La4GeSi3 (Pmm2)

This crystal was modelled from Ba4GeSi3 (Pmm2) by replacing Ba by La.

Our DFT code relaxed the cell in PBEsol, with our DFT code's soft PAW datasets, plane waves to 420 eV, Gaussian smearing of 0.1 eV. A copy was also relaxed with the hybrid HSE06 (our DFT code) and the machine-learned potential PET-OMat-S.

Computing times, on virtual CPUs of a shared AMD EPYC server
Method | k-points | One run
PBEsol (our DFT code) | 10×8×3 | 58 s on 1 CPU
r2SCAN (our DFT code) | 10×8×3 | 82 s on 1 CPU
HSE06 (our DFT code) | 8×7×3 | 1.7 min on 4 CPUs
PET-OMat-S | n/a | 3.4 s on 1 CPU
One run is the wall time to compute the 8-atom cell from scratch, at fixed geometry with those k-points, plus any analysis of its bands, orbitals and charges, which differs between methods.

HSE06 tends to make a metal's bands too wide and its moments too large, so a GGA is often nearer to measurement. The density of states is a broadened average over interpolated bands, and can be 20% or more from the value at the Fermi level itself.

data_La4GeSi3
_symmetry_space_group_name_H-M 'Pmm2'
_symmetry_Int_Tables_number 25
_cell_length_a 3.97
_cell_length_b 4.514
_cell_length_c 11.181
_cell_angle_alpha 90
_cell_angle_beta 90
_cell_angle_gamma 90
loop_
_atom_site_label
_atom_site_fract_x
_atom_site_fract_y
_atom_site_fract_z
Si1 0 0.5 0.2048
Si2 0.5 0 0.5653
Si3 0.5 0.5 0.0692
Ge1 0 0 0.7086
La1 0 0 0.9976
La2 0 0.5 0.4947
La3 0.5 0 0.2781
La4 0.5 0.5 0.7791

Formation energy (eV/atom): PBEsol gives −0.792, HSE06 gives −0.853, PET-OMat-S gives −0.758
Volume per atom (Å³): PBEsol gives 25.04, HSE06 gives 26.00, PET-OMat-S gives 26.14
Bulk modulus (GPa): PBEsol gives 70, PET-OMat-S gives 64
Density of states at E_F (states/eV per atom): PBEsol gives 0.88, HSE06 gives 0.68
Shear modulus (GPa): PBEsol gives 41, PET-OMat-S gives 35
Debye temperature from elasticity (K): PBEsol gives 296, PET-OMat-S gives 278

It has no band gap in PBEsol, and the states at the Fermi level are mainly La d. It has none in HSE06 either. r2SCAN-L in the program VASP has no result, as it failed a test of convergence.

At 0 K, PBEsol finds no imaginary vibration at the zone centre.